Crystal record: V3SnC2 (P63/mmc)

This crystal was built from V3AlC2 (P63/mmc) by replacing Al by Sn.

Method
Structure relaxed by r2SCAN in our DFT code. Relaxed separately: the hybrid HSE06 (our DFT code) and PBEsol (our DFT code).

Computing times, on virtual CPUs of a shared AMD EPYC server
Method | k-points | One run
r2SCAN (our DFT code) | 12×12×2 | 43 s on 1 CPU
PBEsol (our DFT code) | 12×12×2 | 24 s on 1 CPU
MS0 (VASP) | 12×12×2 | not given
r2SCAN+rVV10 (our DFT code) | 12×12×2 | 23 s on 1 CPU
HSE06 (our DFT code) | 11×11×2 | 31 s on 6 CPUs
One run is the wall time to compute the 12-atom cell from scratch, at fixed geometry with those k-points, plus any analysis of its bands, orbitals and charges, which differs between methods.

The formation energy's elemental references include diamond-cubic C. The resistivity is only the part that phonons cause in a perfect, ordered crystal, by the Boltzmann equation with harmonic phonons and no thermal expansion. In tests, half of 74 compounds measured 1.1 to 2 times r2SCAN's value, or 1.2 to 2.1 times PBEsol's, in part from their defects. A quarter measured more, carbides often several times as much, and a few about a third less than was computed. With a mean free path under about 3 nm a real metal's resistivity begins to saturate. That is left out, and may be why PBEsol puts titanium's and vanadium's about 25% high. Vanadium's is 60% high in r2SCAN, which makes its coupling too strong. The mean over directions is the inverse of the mean conductivity, and is near a polycrystal's value. HSE06 tends to make a metal's bands too wide and its moments too large, so a GGA is often nearer to measurement.

Properties
Property | r2SCAN | HSE06 | PBEsol
Formation energy (eV/atom) | −0.470 | −0.464 | −0.466
Volume per atom (Å³) | 11.83 | 11.54 | 11.59
Resistivity from phonons at 300 K (mean over directions), in μΩ cm | 40.5 | n/a | 33.7
Bulk modulus (GPa) | n/a | 203 | 198

It has no band gap in r2SCAN, and the states at the Fermi level are mainly V d. It has none in HSE06 either.

Stability
At 0 K, r2SCAN finds no imaginary vibration in a supercell of 600 atoms.

Structure
The crystal is hexagonal, P63/mmc (No. 194), with a = 3.020 Å, c = 17.964 Å. Its sites are C 4f (2/3, 1/3, 0.0681); Sn 2b (0, 0, 1/4); V 2a (0, 0, 0), 4f (1/3, 2/3, 0.1229).